Relaxed structures: MgNi6In5

Films of MgNi6In5 with (100) faces were cut to different thicknesses. Each has the bulk's composition, and bare surfaces. Indices refer to the conventional cell of the ordered crystal (C2/m). On the cubic axes of the simpler crystal in which Mg and In aren't told apart, (100) is of the type {110}. The in-plane lattice was held at the bulk's, and all atoms relaxed.

MgNi6In5 (C2/m), relaxed in PBEsol:
{"group": "C2/m", "cell": {"a": 13.774, "b": 6.167, "c": 4.368, "beta": 108.01}, "sites": [["In", "2b", 0, 0.5, 0], ["In", "4i", 0.159, 0, 0.6587], ["In", "4i", 0.1686, 0.5, 0.6678], ["Mg", "2a", 0, 0, 0], ["Ni", "4h", 0, 0.2599, 0.5], ["Ni", "8j", 0.1695, 0.2546, 0.1683]]}

The (100) surface of MgNi6In5 (C2/m), 6.5 Å film, relaxed in r2SCAN:
12
Lattice="6.1951 0 0 0 4.3844 0 0 0 17.4395" pbc="T T F"
In 0 4.33 6.32
In 3.098 4.33 6.505
Ni 1.55 2.137 6.688
Ni 4.646 2.137 6.688
In 0 2.137 8.72
Mg 3.098 2.137 8.72
Ni 1.494 4.33 8.72
Ni 4.701 4.33 8.72
Ni 1.55 2.137 10.751
Ni 4.646 2.137 10.751
In 3.098 4.33 10.935
In 0 4.33 11.119

The (100) surface of MgNi6In5 (C2/m), 6.5 Å film, relaxed in PBEsol:
12
Lattice="6.1667 0 0 0 4.368 0 0 0 17.4395" pbc="T T F"
In 0 4.314 6.334
In 3.083 4.314 6.516
Ni 1.543 2.13 6.691
Ni 4.623 2.13 6.691
In 0 2.129 8.72
Mg 3.083 2.129 8.72
Ni 1.48 4.313 8.72
Ni 4.687 4.313 8.72
Ni 1.543 2.129 10.748
Ni 4.623 2.129 10.748
In 3.083 4.313 10.924
In 0 4.313 11.106

The (100) surface of MgNi6In5 (C2/m), 13.1 Å film, relaxed in r2SCAN:
24
Lattice="6.1951 0 0 0 4.3844 0 0 0 23.9889" pbc="T T F"
In 0 4.305 6.272
In 3.098 4.305 6.49
Ni 1.518 2.113 6.671
Ni 4.677 2.113 6.671
In 0 2.112 8.736
Mg 3.098 2.112 8.713
Ni 1.481 4.304 8.675
Ni 4.714 4.304 8.675
In 3.098 4.303 10.779
Ni 1.522 2.111 10.937
Ni 4.673 2.111 10.937
In 0 4.303 10.924
In 3.098 2.109 13.065
Ni 1.575 4.301 13.052
Ni 4.62 4.301 13.052
In 0 2.109 13.21
Ni 1.616 2.108 15.313
Ni 4.579 2.108 15.313
Mg 0 4.3 15.276
In 3.098 4.3 15.252
Ni 1.579 4.299 17.318
Ni 4.616 4.299 17.318
In 0 2.107 17.499
In 3.098 2.107 17.717

The (100) surface of MgNi6In5 (C2/m), 13.1 Å film, relaxed in PBEsol:
24
Lattice="6.1667 0 0 0 4.368 0 0 0 23.9889" pbc="T T F"
In 0 4.293 6.294
In 3.083 4.293 6.508
Ni 1.512 2.109 6.691
Ni 4.654 2.109 6.691
Mg 3.083 2.106 8.733
Ni 1.469 4.29 8.68
Ni 4.697 4.29 8.68
In 0 2.106 8.755
In 3.083 4.288 10.777
In 0 4.288 10.922
Ni 1.511 2.104 10.955
Ni 4.655 2.104 10.955
Ni 1.572 4.284 13.033
Ni 4.595 4.284 13.033
In 3.083 2.1 13.067
In 0 2.1 13.212
In 3.083 4.282 15.234
Ni 1.614 2.098 15.309
Ni 4.553 2.098 15.309
Mg 0 4.282 15.256
Ni 1.571 4.279 17.297
Ni 4.596 4.279 17.297
In 0 2.095 17.481
In 3.083 2.095 17.694

The (100) surface of MgNi6In5 (C2/m), 19.6 Å film, relaxed in r2SCAN:
36
Lattice="6.1951 0 0 0 4.3844 0 0 0 30.5382" pbc="T T F"
In 0 4.288 6.27
In 3.098 4.288 6.478
Ni 1.526 2.096 6.659
Ni 4.669 2.096 6.659
In 0 2.093 8.721
Mg 3.098 2.093 8.702
Ni 1.485 4.286 8.673
Ni 4.71 4.286 8.673
In 3.098 4.282 10.774
Ni 1.528 2.091 10.916
Ni 4.667 2.091 10.916
In 0 4.283 10.913
Ni 1.579 4.277 13.045
Ni 4.616 4.277 13.045
In 3.098 2.085 13.05
In 0 2.085 13.178
Ni 1.612 2.083 15.269
Ni 4.583 2.083 15.269
Mg 0 4.275 15.269
In 3.098 4.275 15.269
In 0 2.08 17.36
In 3.098 2.08 17.488
Ni 1.579 4.273 17.494
Ni 4.616 4.273 17.494
Ni 1.528 2.075 19.623
Ni 4.667 2.075 19.623
In 0 4.267 19.625
In 3.098 4.267 19.764
In 0 2.072 21.818
Mg 3.098 2.072 21.837
Ni 1.485 4.264 21.865
Ni 4.71 4.264 21.865
Ni 1.526 2.069 23.879
Ni 4.669 2.069 23.879
In 3.098 4.262 24.06
In 0 4.262 24.268

The (100) surface of MgNi6In5 (C2/m), 19.6 Å film, relaxed in PBEsol:
36
Lattice="6.1667 0 0 0 4.368 0 0 0 30.5382" pbc="T T F"
In 0 4.281 6.304
In 3.083 4.28 6.51
Ni 1.519 2.097 6.692
Ni 4.648 2.097 6.692
Mg 3.083 2.092 8.733
Ni 1.473 4.276 8.692
Ni 4.694 4.276 8.692
In 0 2.092 8.751
In 3.083 4.271 10.787
Ni 1.517 2.088 10.943
Ni 4.649 2.088 10.943
In 0 4.272 10.927
Ni 1.575 4.263 13.046
Ni 4.592 4.263 13.046
In 3.083 2.079 13.06
In 0 2.079 13.189
Ni 1.609 2.075 15.269
Ni 4.558 2.075 15.269
Mg 0 4.259 15.269
In 3.083 4.259 15.269
In 0 2.07 17.349
In 3.083 2.07 17.478
Ni 1.575 4.255 17.492
Ni 4.592 4.255 17.492
Ni 1.517 2.062 19.595
Ni 4.649 2.062 19.595
In 0 4.246 19.612
In 3.083 4.246 19.751
In 0 2.058 21.788
Mg 3.083 2.058 21.805
Ni 1.473 4.241 21.846
Ni 4.694 4.241 21.846
Ni 1.519 2.053 23.846
Ni 4.648 2.053 23.846
In 3.083 4.237 24.028
In 0 4.237 24.234
